Relaxed structures: SiGe

Biaxial strain was applied to SiGe in the (110) plane. Positive strain is tensile. The atoms and the rest of the lattice relaxed, so that the only stress is the imposed one.

SiGe (F-43m), relaxed in TPSSh (VASP):
{"group": "F-43m", "cell": {"a": 5.516}, "sites": [["Ge", "4a", 0, 0, 0], ["Si", "4d", 0.25, 0.25, 0.75]]}

SiGe (F-43m), -1.2% biaxial strain in the (110) plane, relaxed in r2SCAN (VASP):
{"group": "Imm2", "cell": {"a": 3.873, "b": 3.941, "c": 5.477}, "sites": [["Ge", "2a", 0, 0, 0.9989], ["Si", "2b", 0, 0.5, 0.7511]]}

SiGe (F-43m), -1.2% biaxial strain in the (110) plane, relaxed in PBEsol (VASP):
{"group": "Imm2", "cell": {"a": 3.869, "b": 3.94, "c": 5.472}, "sites": [["Ge", "2a", 0, 0, 0.9987], ["Si", "2b", 0, 0.5, 0.7513]]}

SiGe (F-43m), -1.2% biaxial strain in the (110) plane, relaxed in MS2 (GPAW):
{"group": "Imm2", "cell": {"a": 3.879, "b": 3.95, "c": 5.486}, "sites": [["Ge", "2a", 0, 0, 0.9988], ["Si", "2b", 0, 0.5, 0.7512]]}

SiGe (F-43m), -1.2% biaxial strain in the (110) plane, relaxed in HSE06 (VASP):
{"group": "Imm2", "cell": {"a": 3.876, "b": 3.945, "c": 5.481}, "sites": [["Ge", "2a", 0, 0, 0.0012], ["Si", "2b", 0, 0.5, 0.2488]]}

SiGe (F-43m), -1.2% biaxial strain in the (110) plane, relaxed in TPSSh (VASP):
{"group": "Imm2", "cell": {"a": 3.854, "b": 3.924, "c": 5.45}, "sites": [["Ge", "2a", 0, 0, 0.9987], ["Si", "2b", 0, 0.5, 0.7513]]}

SiGe (F-43m), +1.2% biaxial strain in the (110) plane, relaxed in r2SCAN (VASP):
{"group": "Imm2", "cell": {"a": 3.901, "b": 3.967, "c": 5.61}, "sites": [["Ge", "2a", 0, 0, 0.999], ["Si", "2b", 0, 0.5, 0.751]]}

SiGe (F-43m), +1.2% biaxial strain in the (110) plane, relaxed in MS2 (GPAW):
{"group": "Imm2", "cell": {"a": 3.905, "b": 3.973, "c": 5.619}, "sites": [["Ge", "2a", 0, 0, 0.999], ["Si", "2b", 0, 0.5, 0.751]]}

SiGe (F-43m), +1.2% biaxial strain in the (110) plane, relaxed in HSE06 (VASP):
{"group": "Imm2", "cell": {"a": 3.904, "b": 3.97, "c": 5.614}, "sites": [["Ge", "2a", 0, 0, 0.001], ["Si", "2b", 0, 0.5, 0.249]]}

SiGe (F-43m), +1.2% biaxial strain in the (110) plane, relaxed in TPSSh (VASP):
{"group": "Imm2", "cell": {"a": 3.88, "b": 3.947, "c": 5.582}, "sites": [["Ge", "2a", 0, 0, 0.9989], ["Si", "2b", 0, 0.5, 0.7511]]}

SiGe (F-43m), +2.4% biaxial strain in the (110) plane, relaxed in r2SCAN (VASP):
{"group": "Imm2", "cell": {"a": 3.885, "b": 4.014, "c": 5.677}, "sites": [["Ge", "2a", 0, 0, 0.9983], ["Si", "2b", 0, 0.5, 0.7517]]}

SiGe (F-43m), +2.4% biaxial strain in the (110) plane, relaxed in MS2 (GPAW):
{"group": "Imm2", "cell": {"a": 3.887, "b": 4.02, "c": 5.685}, "sites": [["Ge", "2a", 0, 0, 0.9981], ["Si", "2b", 0, 0.5, 0.7519]]}

SiGe (F-43m), +2.4% biaxial strain in the (110) plane, relaxed in HSE06 (VASP):
{"group": "Imm2", "cell": {"a": 3.888, "b": 4.017, "c": 5.681}, "sites": [["Ge", "2a", 0, 0, 0.0018], ["Si", "2b", 0, 0.5, 0.2482]]}

SiGe (F-43m), +2.4% biaxial strain in the (110) plane, relaxed in TPSSh (VASP):
{"group": "Imm2", "cell": {"a": 3.863, "b": 3.994, "c": 5.649}, "sites": [["Ge", "2a", 0, 0, 0.0019], ["Si", "2b", 0, 0.5, 0.2481]]}

SiGe (F-43m), +2.4% biaxial strain in the (110) plane, other dimensions held, relaxed in r2SCAN (VASP):
{"group": "Imm2", "cell": {"a": 3.92, "b": 4.014, "c": 5.677}, "sites": [["Ge", "2a", 0, 0, 0.9988], ["Si", "2b", 0, 0.5, 0.7512]]}

SiGe (F-43m), +2.4% biaxial strain in the (110) plane, other dimensions held, relaxed in PBEsol (VASP):
{"group": "Imm2", "cell": {"a": 3.916, "b": 4.01, "c": 5.672}, "sites": [["Ge", "2a", 0, 0, 0.9987], ["Si", "2b", 0, 0.5, 0.7513]]}

SiGe (F-43m), +2.4% biaxial strain in the (110) plane, other dimensions held, relaxed in MS2 (GPAW):
{"group": "Imm2", "cell": {"a": 3.926, "b": 4.02, "c": 5.685}, "sites": [["Ge", "2a", 0, 0, 0.9987], ["Si", "2b", 0, 0.5, 0.7513]]}

SiGe (F-43m), +2.4% biaxial strain in the (110) plane, other dimensions held, relaxed in HSE06 (VASP):
{"group": "Imm2", "cell": {"a": 3.923, "b": 4.017, "c": 5.681}, "sites": [["Ge", "2a", 0, 0, 0.0013], ["Si", "2b", 0, 0.5, 0.2487]]}

SiGe (F-43m), +2.4% biaxial strain in the (110) plane, other dimensions held, relaxed in TPSSh (VASP):
{"group": "Imm2", "cell": {"a": 3.901, "b": 3.994, "c": 5.649}, "sites": [["Ge", "2a", 0, 0, 0.0013], ["Si", "2b", 0, 0.5, 0.2487]]}
